Computed properties of Nb5V5Pd2 (Pmma)

Nb5V5Pd2 was modelled from Ta5Pd (P4/mmm) by replacing Ta by V, then making a 2 + 2 superlattice of V and Nb (110) planes.

The geometry is from r2SCAN (VASP, 500 eV cutoff) under symmetry constraints. Values from PBEsol (GPAW) and the machine-learned potential PET-OMAD-S follow a separate relaxation.

Computing times, on virtual CPUs of a shared Intel Xeon server
Method | k-points | One run
r2SCAN (VASP) | 7×4×4 | not given
PBEsol (GPAW) | 7×4×4 | 18 min on 8 CPUs
PET-OMAD-S | n/a | under 1 s on 1 CPU
One run is the wall time to compute the 24-atom cell from scratch, at fixed geometry with those k-points, plus any analysis of its bands, orbitals and charges, which differs between methods.

Optical values are for the mean permittivity over polarisations, from direct transitions, broadened by 0.1 eV or more, and lack excitons, local fields and phonons. They have a k-mesh of their own (10×6×6), which can leave them a few per cent off. Free electrons have Gaussian fillings of 0.2 eV here, and an assumed damping of 0.1 eV. In tests on known metals, the reflectance of orange or red light was typically 5 points off, but up to 30 in coloured ones such as copper and gold. In tests on known crystals, the index and extinction at 193 nm were typically 0.1 off, and at times 0.6. The density of states is a broadened average over interpolated bands, and can be 20% or more from the value at the Fermi level itself.

data_Nb5V5Pd2
_symmetry_space_group_name_H-M 'Pmma'
_symmetry_Int_Tables_number 51
_cell_length_a 4.492
_cell_length_b 9.408
_cell_length_c 8.867
_cell_angle_alpha 90
_cell_angle_beta 90
_cell_angle_gamma 90
loop_
_atom_site_label
_atom_site_fract_x
_atom_site_fract_y
_atom_site_fract_z
Pd1 0.25 0.5 0.6668
Pd2 0.25 0.5 0.1088
Nb1 0.25 0 0.3641
V1 0.75 0 0.1087
Nb2 0.25 0.3366 0.3698
V2 0.75 0.3139 0.1084
Nb3 0.25 0.171 0.638
V3 0.25 0.1653 0.1125

At 0 K, PET-OMAD-S finds no imaginary vibration in a supercell of 48 atoms.

Property | r2SCAN | PBEsol | PET-OMAD-S
Formation energy (eV/atom) | −0.051 | −0.051 | −0.049
Volume per atom (Å³) | 15.61 | 15.25 | 15.24
Reflectance at 589 nm (%) | 63.0 | 62.3 | n/a
Refractive index at 589 nm | 3.20 | 3.06 | n/a
Extinction coefficient at 193 nm | 2.59 | 2.39 | n/a
Bulk modulus (GPa) | n/a | n/a | 172
Density of states within 0.4 eV of E_F (states/eV per atom) | 1.02 | 1.07 | n/a

It has no band gap in r2SCAN, and the states at the Fermi level are mainly V d and Nb d.